Relaxed structures: WMoN2

One point defect at a time was put into WMoN2: N vacancy (next to 2 Mo and 4 W); N vacancy (next to 4 Mo and 2 W); Mo vacancy. The perfect cell has 32 atoms. Its lattice was held, and the atoms relaxed.

A neutral N vacancy (next to 2 Mo and 4 W) in WMoN2 (Pmc21), 32-atom cell, relaxed in r2SCAN:
31
Lattice="5.7078 5.0138 0 -5.7078 5.0138 0 0 5.0138 5.6582" pbc="T T T"
W -2.855 4.901 0.029
W 0.001 4.901 0.029
W 2.802 4.873 0.049
W 0.052 9.887 0.049
Mo -1.427 2.638 0.057
Mo 1.431 2.619 0.062
Mo -1.427 7.561 0.058
Mo 1.423 7.633 0.062
N 4.281 5.842 1.331
N -4.266 5.828 1.401
N 1.412 5.828 1.401
N -0.009 3.388 1.544
N 2.863 8.402 1.544
N -2.843 8.384 1.566
N -0.011 8.384 1.566
W -2.818 5.139 2.86
W -0.036 5.139 2.86
W 2.909 5.144 2.86
Mo -4.286 7.408 2.894
Mo -1.427 7.424 2.889
Mo 1.432 7.408 2.894
Mo 4.281 7.428 2.869
W -0.055 10.158 2.86
N -4.266 9.217 4.202
N -1.427 9.221 4.211
N 1.412 9.217 4.202
N 4.281 9.199 4.255
N -2.847 6.64 4.384
N -0.007 6.64 4.384
N 2.855 6.655 4.386
N -0.001 11.669 4.386

A neutral N vacancy (next to 2 Mo and 4 W) in WMoN2 (Pmc21), 32-atom cell, relaxed in PBEsol:
31
Lattice="5.6693 4.9288 0 -5.6693 4.9288 0 0 4.9288 5.6656" pbc="T T T"
W -2.827 4.881 0.042
W -0.007 4.881 0.042
Mo -1.417 7.401 0.041
Mo -1.417 2.529 0.052
Mo 1.422 2.514 0.055
W 2.816 4.864 0.065
Mo 1.413 7.443 0.055
W 0.018 9.793 0.065
N -4.23 5.733 1.435
N 1.395 5.733 1.435
N 4.252 5.743 1.415
N -0.011 3.321 1.501
N -2.823 8.227 1.514
N -0.012 8.227 1.514
N 2.846 8.25 1.501
W -0.005 4.968 2.895
W 2.837 4.985 2.877
Mo -1.417 7.341 2.881
Mo -4.256 7.355 2.882
Mo 1.421 7.355 2.882
Mo 4.252 7.364 2.865
W -0.002 9.913 2.877
W 2.839 9.897 2.895
N -1.417 9.06 4.244
N -2.832 6.544 4.337
N -0.002 6.544 4.337
N 2.834 6.554 4.349
N 4.252 9.046 4.293
N -4.24 9.059 4.271
N 1.405 9.059 4.271
N 0.001 11.482 4.349

A neutral N vacancy (next to 4 Mo and 2 W) in WMoN2 (Pmc21), 32-atom cell, relaxed in r2SCAN:
31
Lattice="5.7078 5.0138 0 -5.7078 5.0138 0 0 5.0138 5.6582" pbc="T T T"
W -2.859 4.892 0.04
W 0 4.872 0.044
W 2.859 4.892 0.04
Mo -1.477 7.65 0.049
Mo 1.477 7.65 0.049
Mo -1.437 2.615 0.073
Mo 1.437 2.615 0.073
W 0 9.951 0.061
N -4.28 5.828 1.381
N -1.422 5.839 1.375
N 1.422 5.839 1.375
N 4.28 5.828 1.381
N 0 3.359 1.546
N 0 8.398 1.518
N -2.869 8.381 1.558
N 2.869 8.381 1.558
W -2.854 5.14 2.868
W 0 5.113 2.871
W 2.854 5.14 2.868
Mo -4.335 7.405 2.902
Mo -1.395 7.4 2.889
Mo 1.395 7.4 2.889
Mo 4.335 7.405 2.902
W 0 10.138 2.889
N -4.294 9.229 4.205
N -1.425 9.194 4.213
N 1.425 9.194 4.213
N 4.294 9.229 4.205
N -2.833 6.654 4.365
N 2.833 6.654 4.365
N 0 11.656 4.423

A neutral N vacancy (next to 4 Mo and 2 W) in WMoN2 (Pmc21), 32-atom cell, relaxed in PBEsol:
31
Lattice="5.6693 4.9288 0 -5.6693 4.9288 0 0 4.9288 5.6656" pbc="T T T"
W -2.84 4.884 0.048
W 0 4.866 0.047
W 2.84 4.884 0.048
Mo -1.435 7.446 0.035
Mo 1.435 7.446 0.035
Mo -1.418 2.499 0.065
Mo 1.418 2.499 0.065
W 0 9.84 0.065
N -4.25 5.734 1.437
N -1.417 5.739 1.432
N 1.417 5.739 1.432
N 4.25 5.734 1.437
N 0 3.301 1.51
N -2.843 8.229 1.495
N 0 8.24 1.473
N 2.843 8.229 1.495
W 0 4.966 2.879
Mo -4.257 7.363 2.896
Mo -1.414 7.36 2.868
Mo 1.414 7.36 2.868
Mo 4.257 7.363 2.896
W -2.837 9.894 2.886
W 0 9.885 2.898
W 2.837 9.894 2.886
N -2.811 6.549 4.327
N 2.811 6.549 4.327
N -1.414 9.032 4.271
N 1.414 9.032 4.271
N -4.267 9.076 4.269
N 4.267 9.076 4.269
N 0 11.465 4.345

A neutral Mo vacancy in WMoN2 (Pmc21), 32-atom cell, relaxed in r2SCAN:
31
Lattice="5.7078 5.0138 0 -5.7078 5.0138 0 0 5.0138 5.6582" pbc="T T T"
W 2.905 4.9 0.036
W -0.051 9.914 0.036
Mo 1.387 2.655 0.075
W -2.807 4.855 0.056
W -0.047 4.855 0.056
Mo 1.467 7.669 0.075
Mo -1.427 7.681 0.174
N -4.293 5.85 1.34
N 1.439 5.85 1.34
N -1.427 5.807 1.423
N 4.281 5.81 1.408
N -2.898 8.388 1.528
N 0.044 8.388 1.528
N -0.01 3.376 1.588
N 2.864 8.389 1.588
W 2.802 5.114 2.874
W -2.938 5.173 2.869
W 0.084 5.173 2.869
Mo -4.287 7.401 2.89
Mo 1.433 7.401 2.89
Mo 4.281 7.356 2.922
W 0.052 10.128 2.874
N -4.286 9.195 4.212
N 1.432 9.195 4.212
N 4.281 9.217 4.161
N -1.427 9.258 4.216
N -2.843 6.647 4.325
N -0.011 6.647 4.325
N 2.841 6.641 4.422
N 0.013 11.655 4.422
Mo -1.427 7.585 5.595

A neutral Mo vacancy in WMoN2 (Pmc21), 32-atom cell, relaxed in PBEsol:
31
Lattice="5.6693 4.9288 0 -5.6693 4.9288 0 0 4.9288 5.6656" pbc="T T T"
Mo 1.391 2.531 0.055
W -2.809 4.846 0.062
W -0.026 4.846 0.062
W 2.857 4.889 0.055
Mo 1.444 7.46 0.055
W -0.022 9.818 0.055
Mo -1.417 7.488 0.169
N -4.24 5.743 1.415
N 1.406 5.743 1.415
N 4.252 5.712 1.448
N -0.019 3.299 1.514
N -1.417 5.734 1.451
N -2.87 8.245 1.51
N 0.035 8.245 1.51
N 2.854 8.228 1.514
W 0.028 4.997 2.887
W 2.818 4.985 2.893
Mo -4.266 7.343 2.878
Mo 1.432 7.343 2.878
Mo 4.252 7.327 2.899
W 0.017 9.914 2.893
W 2.806 9.926 2.887
N -1.417 9.066 4.239
N 4.252 9.066 4.249
N -2.83 6.547 4.289
N -0.005 6.547 4.289
N -4.251 9.046 4.261
N 1.417 9.046 4.261
N 2.829 6.543 4.377
N 0.006 11.472 4.377
Mo -1.417 7.411 5.58
